Relaxed structures: Mg3S2Se

In Mg3S2Se, one Se atom in 4 was replaced by P, As or Te. All runs used one cell of 24 atoms, in which the atoms and the lattice relaxed.

Mg3S2Se (P-3m1), relaxed in LDA (VASP):
{"group": "P-3m1", "cell": {"a": 3.693, "c": 9.042}, "sites": [["Mg", "1a", 0, 0, 0], ["Mg", "2d", "1/3", "2/3", 0.6756], ["S", "2d", "1/3", "2/3", 0.1623], ["Se", "1b", 0, 0, 0.5]]}

P substituting for Se in Mg3S2Se (P-3m1), 1 in 4, spin-polarized, relaxed in LDA (VASP):
{"group": "P-3m1", "cell": {"a": 7.318, "c": 9.147}, "sites": [["Mg", "1a", 0, 0, 0], ["Mg", "2d", "1/3", "2/3", 0.678], ["Mg", "3e", 0, 0.5, 0], ["Mg", "6i", 0.1628, 0.3257, 0.3228], ["P", "1b", 0, 0, 0.5], ["S", "2d", "1/3", "2/3", 0.1649], ["S", "6i", 0.1676, 0.3351, 0.8397], ["Se", "3f", 0, 0.5, 0.5]]}

As substituting for Se in Mg3S2Se (P-3m1), 1 in 4, spin-polarized, relaxed in LDA (VASP):
{"group": "P-3m1", "cell": {"a": 7.336, "c": 9.178}, "sites": [["As", "1b", 0, 0, 0.5], ["Mg", "1a", 0, 0, 0], ["Mg", "2d", "1/3", "2/3", 0.677], ["Mg", "3e", 0, 0.5, 0], ["Mg", "6i", 0.1651, 0.3302, 0.3203], ["S", "2d", "1/3", "2/3", 0.1641], ["S", "6i", 0.168, 0.3359, 0.8405], ["Se", "3f", 0, 0.5, 0.5]]}

Te substituting for Se in Mg3S2Se (P-3m1), 1 in 4, relaxed in LDA (VASP):
{"group": "P-3m1", "cell": {"a": 7.449, "c": 9.116}, "sites": [["Mg", "1a", 0, 0, 0], ["Mg", "2d", "1/3", "2/3", 0.6744], ["Mg", "3e", 0, 0.5, 0], ["Mg", "6i", 0.1717, 0.3435, 0.3187], ["S", "2d", "1/3", "2/3", 0.1606], ["S", "6i", 0.1678, 0.3356, 0.84], ["Se", "3f", 0, 0.5, 0.5], ["Te", "1b", 0, 0, 0.5]]}
